Relaxed structures from a DFT study of Sb on Ga's site in Ga2O3 (C2/m); octahedral Ga site

They can include metastable forms, forms that only their symmetry keeps from distorting, and reference structures, such as a clean host or a free molecule. Many lattices were held, and may come from another functional.

A supercell with the defect (35 Ga, 54 O and 1 Sb atoms, charge +2), relaxed in r2SCAN:
90
Lattice="0 9.1397 0 7.5287 4.5699 -5.651 -10.8849 0 -5.6579" pbc="T T T"
O -3.662 6.106 -9.937
O -3.643 9.139 -9.93
O -3.662 12.173 -9.936
Ga -2.738 4.569 -9.595
Ga -2.649 7.617 -9.646
Ga -2.649 10.662 -9.646
O -5.917 4.57 -9.111
O 0.251 6.085 -9.082
O -5.938 7.623 -9.111
O 0.194 9.14 -9.079
O -5.939 10.657 -9.111
O 0.251 12.195 -9.082
O -2.16 4.569 -7.859
O -2.171 7.606 -7.868
O -2.171 10.672 -7.869
Ga -5.39 7.616 -7.376
Ga -5.39 10.664 -7.376
Ga -5.45 4.57 -7.341
Ga 0.687 9.14 -7.297
Ga 0.707 6.098 -7.241
Ga 0.707 12.182 -7.241
O 1.698 4.57 -7.074
O -4.453 3.054 -7.026
O -4.453 6.087 -7.025
O 1.688 7.62 -7.046
O -4.439 9.14 -7.005
O 1.688 10.66 -7.047
Ga -8.734 1.56 -6.766
Ga -8.733 7.578 -6.769
Ga -2.535 3.048 -6.694
Ga -8.684 4.569 -6.725
Ga 3.611 4.569 -6.694
Ga -2.535 6.091 -6.693
Ga 3.6 7.623 -6.695
Ga -2.511 9.139 -6.713
Ga 3.6 10.655 -6.695
O -6.758 1.477 -6.011
O -0.652 3.048 -5.993
O -6.785 4.57 -6.012
O 5.486 4.569 -6.004
O -0.652 6.092 -5.993
O 5.484 7.621 -6.004
O -6.758 7.662 -6.012
O -0.645 9.139 -5.999
O 5.485 10.657 -6.004
O -8.815 3.016 -5.303
O -2.715 4.57 -5.298
O -8.815 6.124 -5.303
O 3.423 6.092 -5.309
O -2.702 7.616 -5.307
O 3.424 9.139 -5.3
O -2.702 10.664 -5.307
O 3.423 12.187 -5.308
O -8.845 9.14 -5.242
Ga -6.948 3.111 -4.611
Ga -0.829 4.57 -4.582
Ga -6.948 6.029 -4.611
Ga 5.308 6.096 -4.618
Ga -0.809 7.619 -4.592
Sb -6.937 9.14 -4.638
Ga 5.323 9.14 -4.624
Ga -0.809 10.661 -4.592
Ga 5.308 12.184 -4.618
O -5.056 3.039 -4.28
O 1.093 4.569 -4.282
O -5.056 6.099 -4.279
O 1.101 7.615 -4.257
O -5.007 9.139 -4.266
O 1.1 10.662 -4.258
Ga -3.981 1.568 -3.973
Ga 2.096 3.05 -3.996
Ga -4.047 4.569 -3.987
Ga 2.096 6.088 -3.997
Ga -3.981 7.571 -3.973
Ga 2.101 9.139 -3.983
O -1.191 3.044 -3.441
O -1.191 6.098 -3.441
O -1.192 9.14 -3.446
O -3.569 1.523 -2.203
O 2.591 3.052 -2.214
O -3.58 4.569 -2.214
O 2.592 6.085 -2.215
O -3.568 7.614 -2.203
O 2.54 9.139 -2.176
Ga -0.72 3.055 -1.667
Ga -0.72 6.085 -1.667
Ga -0.727 9.14 -1.673
O 0.272 1.525 -1.368
O 0.301 4.571 -1.376
O 0.273 7.616 -1.368

A supercell with the defect (63 Ga, 96 O and 1 Sb atoms, charge +2), relaxed in r2SCAN:
160
Lattice="0 -12.1863 0 10.8849 0 5.6579 -2.7817 -6.0931 11.3065" pbc="T T T"
O -0.3 -10.652 1.362
O -0.281 -7.618 1.369
O -0.282 -4.567 1.369
O -0.3 -1.534 1.361
Ga 0.618 -12.186 1.717
Ga 0.705 -9.138 1.668
Ga 0.706 -6.093 1.669
Ga 0.705 -3.048 1.667
O 3.618 -10.67 2.223
O 3.559 -7.607 2.222
O 3.559 -4.58 2.223
O 3.618 -1.517 2.222
O 1.207 -12.186 3.447
O 1.2 -9.151 3.438
O 1.183 -6.092 3.444
O 1.2 -3.034 3.438
Ga 4.045 -7.606 4.001
Ga 4.045 -4.581 4.001
Ga 4.064 -10.654 4.065
Ga 4.064 -1.532 4.064
O 5.052 -12.186 4.232
O 5.046 -9.131 4.259
O 5.047 -6.093 4.281
O 5.045 -3.055 4.259
Ga 0.811 -13.71 4.612
Ga 6.963 -12.186 4.63
Ga 0.811 -10.661 4.612
Ga 6.959 -9.128 4.622
Ga 0.821 -7.619 4.597
Ga 6.964 -6.093 4.609
Ga 0.821 -4.566 4.597
Ga 6.959 -3.058 4.622
O 2.704 -13.707 5.309
O 8.838 -12.186 5.306
O 2.704 -10.665 5.309
O 8.84 -9.137 5.305
O 2.708 -7.618 5.302
O 8.852 -6.093 5.302
O 2.708 -4.568 5.302
O 8.84 -3.049 5.305
O 0.65 -12.186 6.007
O 6.772 -10.662 6.01
O 0.655 -9.143 6.002
O 6.787 -7.614 6.01
O 0.653 -6.093 6.009
O 6.787 -4.573 6.01
O 0.655 -3.043 6.002
O 6.772 -1.524 6.01
Ga 2.528 -12.187 6.722
Ga 8.663 -10.656 6.709
Ga 2.535 -9.139 6.703
Ga 8.684 -7.613 6.708
Ga 2.541 -6.093 6.68
Ga 8.684 -4.573 6.708
Ga 2.536 -3.048 6.703
Ga 8.663 -1.53 6.709
O -1.686 -13.712 7.033
O 4.448 -12.186 7.014
O -1.686 -10.662 7.033
O 4.446 -9.137 7.032
O 4.446 -3.049 7.033
O -1.673 -7.615 7.057
O 4.443 -6.093 7.051
O -1.673 -4.572 7.057
Ga -0.682 -15.227 7.306
Ga 5.442 -13.709 7.331
Ga -0.693 -12.187 7.311
Ga 5.442 -10.663 7.331
Ga -0.682 -9.147 7.305
Ga 5.453 -7.616 7.318
Ga -0.671 -6.094 7.324
Ga 5.453 -4.571 7.318
O 2.177 -13.715 7.867
O 8.331 -12.186 7.863
O 2.177 -10.658 7.867
O 8.318 -9.135 7.865
O 2.163 -7.61 7.859
O 8.331 -6.093 7.867
O 2.163 -4.576 7.859
O 8.319 -3.051 7.865
O -0.197 -15.226 9.092
O 5.918 -13.706 9.104
O -0.205 -12.187 9.089
O 5.918 -10.666 9.104
O -0.196 -9.147 9.092
O 5.905 -7.619 9.101
O -0.245 -6.093 9.136
O 5.905 -4.567 9.101
Ga 2.662 -13.705 9.635
Ga 8.78 -12.186 9.647
Ga 2.661 -10.667 9.636
Ga 8.797 -9.141 9.64
Ga 2.717 -7.618 9.592
Ga 8.813 -6.093 9.641
Ga 2.717 -4.567 9.592
Ga 8.797 -3.044 9.64
O 9.795 -13.704 9.92
O 3.651 -12.186 9.935
O 9.795 -10.668 9.92
O 9.8 -7.622 9.935
O 9.8 -4.563 9.935
O 3.65 -15.227 9.95
O 3.65 -9.144 9.95
O 3.657 -6.093 9.974
Ga -0.637 -16.714 10.202
Ga -0.577 -13.696 10.242
Ga -0.578 -10.678 10.242
Ga -0.636 -7.66 10.201
Ga 5.579 -15.226 10.261
Ga 5.566 -12.186 10.268
Ga 5.579 -9.146 10.261
Ga 5.593 -6.093 10.255
O 1.348 -16.804 10.952
O 7.463 -15.235 10.956
O 1.317 -13.715 10.95
O 7.452 -12.186 10.96
O 1.317 -10.658 10.95
O 7.463 -9.137 10.956
O 1.347 -7.569 10.952
O 7.471 -6.093 10.952
O -0.712 -15.274 11.665
O 5.393 -13.712 11.667
O -0.734 -12.186 11.657
O 5.393 -10.66 11.667
O -0.712 -9.099 11.664
O 5.406 -7.614 11.66
O -0.739 -6.093 11.726
O 5.406 -4.573 11.66
Ga 1.16 -15.148 12.35
Sb 1.171 -6.093 12.324
Ga 7.286 -13.709 12.362
Ga 1.143 -12.187 12.36
Ga 7.286 -10.665 12.362
Ga 1.159 -9.226 12.35
Ga 7.308 -7.618 12.35
Ga 7.308 -4.57 12.351
O 3.055 -15.238 12.69
O 3.049 -12.186 12.686
O 3.054 -9.134 12.69
O 3.102 -6.093 12.704
Ga 4.129 -16.708 12.994
Ga 4.062 -13.7 12.978
Ga 4.061 -10.672 12.977
Ga 4.129 -7.664 12.994
O 6.919 -15.239 13.514
O 6.932 -12.187 13.523
O 6.919 -9.135 13.514
O 6.921 -6.094 13.506
O 4.532 -16.756 14.768
O 4.529 -13.711 14.753
O 4.528 -10.661 14.752
O 4.532 -7.616 14.768
Ga 7.378 -15.224 15.291
Ga 7.407 -12.187 15.299
Ga 7.378 -9.15 15.291
Ga 7.367 -6.094 15.284
O 8.369 -16.757 15.592
O 8.405 -13.717 15.585
O 8.405 -10.656 15.585
O 8.37 -7.616 15.592

A supercell with the defect (35 Ga, 54 O and 1 Sb atoms, charge +2), relaxed in HSE06:
90
Lattice="0 9.1259 0 7.529 4.563 -5.6313 -10.8985 0 -5.6559" pbc="T T T"
O -3.666 6.095 -9.923
O -3.646 9.125 -9.918
O -3.666 12.156 -9.923
Ga -2.751 4.562 -9.577
Ga -2.664 7.605 -9.631
Ga -2.663 10.646 -9.631
O -5.905 4.563 -9.091
O 0.263 6.067 -9.064
O -5.923 7.612 -9.092
O 0.208 9.126 -9.054
O -5.924 10.64 -9.092
O 0.263 12.185 -9.064
O -2.198 7.595 -7.857
O -2.198 10.656 -7.857
O -2.189 4.563 -7.845
Ga -5.386 7.606 -7.362
Ga -5.386 10.646 -7.362
Ga -5.449 4.563 -7.325
Ga 0.692 9.126 -7.275
Ga 0.709 6.087 -7.223
Ga 0.709 12.166 -7.223
O -4.463 3.048 -7.009
O 1.691 4.563 -7.046
O -4.463 6.079 -7.009
O 1.681 7.607 -7.025
O -4.445 9.126 -6.992
O 1.681 10.646 -7.025
Ga -8.748 1.559 -6.765
Ga -8.748 7.567 -6.765
Ga -2.54 3.043 -6.681
Ga -8.694 4.563 -6.725
Ga 3.609 4.563 -6.68
Ga -2.54 6.082 -6.681
Ga 3.598 7.611 -6.681
Ga -2.514 9.126 -6.703
Ga 3.598 10.64 -6.681
O -6.765 1.465 -6.009
O -0.656 3.043 -5.99
O -6.795 4.563 -6.014
O 5.486 4.563 -5.995
O -0.657 6.083 -5.991
O 5.484 7.611 -5.996
O -6.765 7.661 -6.009
O -0.651 9.126 -5.995
O 5.485 10.641 -5.996
O -8.819 3.009 -5.292
O -2.718 4.563 -5.278
O -8.819 6.117 -5.292
O 3.427 6.083 -5.285
O -2.706 7.604 -5.286
O 3.427 9.126 -5.276
O -2.706 10.648 -5.286
O 3.427 12.169 -5.285
O -8.846 9.125 -5.227
Ga -6.955 3.107 -4.604
Ga -0.829 4.563 -4.568
Ga -6.955 6.019 -4.604
Ga 5.314 6.086 -4.6
Ga -0.81 7.607 -4.578
Sb -6.945 9.126 -4.643
Ga 5.329 9.126 -4.608
Ga -0.81 10.645 -4.578
Ga 5.314 12.165 -4.599
O -5.063 3.036 -4.279
O 1.096 4.563 -4.274
O -5.062 6.089 -4.279
O 1.103 7.604 -4.252
O -5.022 9.125 -4.269
O 1.103 10.647 -4.252
Ga -3.999 1.564 -3.974
Ga 2.089 3.046 -3.992
Ga -4.06 4.563 -3.987
Ga 2.089 6.079 -3.992
Ga -3.999 7.561 -3.974
Ga 2.094 9.126 -3.977
O -1.169 3.04 -3.429
O -1.169 6.087 -3.429
O -1.17 9.126 -3.434
O -3.593 1.521 -2.209
O 2.575 3.047 -2.212
O -3.604 4.563 -2.217
O 2.575 6.078 -2.212
O -3.593 7.604 -2.209
O 2.523 9.126 -2.172
Ga -0.71 3.051 -1.659
Ga -0.71 6.076 -1.659
Ga -0.717 9.127 -1.665
O 0.274 1.523 -1.361
O 0.304 4.564 -1.368
O 0.274 7.604 -1.361

A supercell with the defect (35 Ga, 54 O and 1 Sb atoms, charge +2), relaxed in PBEsol:
90
Lattice="0 9.148 0 7.5225 4.574 -5.6366 -10.8866 0 -5.6577" pbc="T T T"
O -3.665 6.111 -9.923
O -3.645 9.147 -9.915
O -3.665 12.183 -9.923
Ga -2.749 4.573 -9.579
Ga -2.655 7.624 -9.633
Ga -2.655 10.671 -9.633
O -5.926 4.575 -9.101
O 0.234 6.099 -9.063
O -5.948 7.631 -9.101
O 0.183 9.149 -9.065
O -5.949 10.667 -9.101
O 0.234 12.198 -9.063
O -2.167 7.612 -7.859
O -2.167 10.681 -7.859
O -2.154 4.573 -7.85
Ga -5.383 7.623 -7.373
Ga -5.383 10.674 -7.373
Ga -5.447 4.575 -7.335
Ga 0.688 9.149 -7.288
Ga 0.709 6.104 -7.227
Ga 0.708 12.193 -7.226
O 1.696 4.574 -7.069
O -4.454 3.057 -7.019
O -4.454 6.092 -7.019
O 1.686 7.628 -7.036
O -4.441 9.149 -6.995
O 1.686 10.669 -7.036
Ga -8.735 1.561 -6.769
Ga -8.734 7.585 -6.769
Ga -2.534 3.051 -6.689
Ga -8.685 4.573 -6.725
Ga 3.609 4.573 -6.685
Ga -2.534 6.096 -6.688
Ga 3.599 7.63 -6.686
Ga -2.51 9.147 -6.708
Ga 3.599 10.664 -6.686
O -6.757 1.487 -6.012
O -0.652 3.051 -5.982
O -6.784 4.574 -6.01
O 5.485 4.573 -5.989
O -0.652 6.097 -5.982
O 5.483 7.628 -5.99
O -6.757 7.66 -6.012
O -0.645 9.148 -5.99
O 5.483 10.666 -5.989
O -8.816 3.02 -5.304
O -2.716 4.575 -5.293
O -8.816 6.128 -5.304
O 3.42 6.098 -5.299
O -2.702 7.623 -5.302
O 3.422 9.148 -5.29
O -2.702 10.674 -5.302
O 3.42 12.199 -5.299
O -8.854 9.149 -5.249
Ga -6.947 3.115 -4.608
Ga -0.831 4.575 -4.569
Ga -6.946 6.034 -4.608
Ga 5.306 6.102 -4.603
Ga -0.809 7.627 -4.581
Sb -6.938 9.148 -4.634
Ga 5.322 9.148 -4.61
Ga -0.809 10.671 -4.581
Ga 5.306 12.195 -4.603
O -5.054 3.042 -4.275
O 1.092 4.573 -4.276
O -5.054 6.104 -4.275
O -4.997 9.147 -4.259
O 1.101 7.622 -4.249
O 1.1 10.672 -4.249
Ga -3.981 1.571 -3.969
Ga 2.091 3.054 -3.989
Ga -4.049 4.573 -3.984
Ga 2.091 6.093 -3.989
Ga -3.981 7.575 -3.969
Ga 2.097 9.147 -3.976
O -1.199 3.047 -3.435
O -1.199 6.104 -3.435
O -1.199 9.149 -3.441
O -3.557 1.525 -2.202
O 2.598 3.056 -2.211
O -3.569 4.573 -2.214
O 2.598 6.09 -2.211
O -3.556 7.62 -2.202
O 2.548 9.147 -2.172
Ga -0.715 3.059 -1.665
Ga -0.715 6.091 -1.665
Ga -0.722 9.149 -1.672
O 0.272 1.527 -1.367
O 0.301 4.575 -1.375
O 0.273 7.623 -1.367
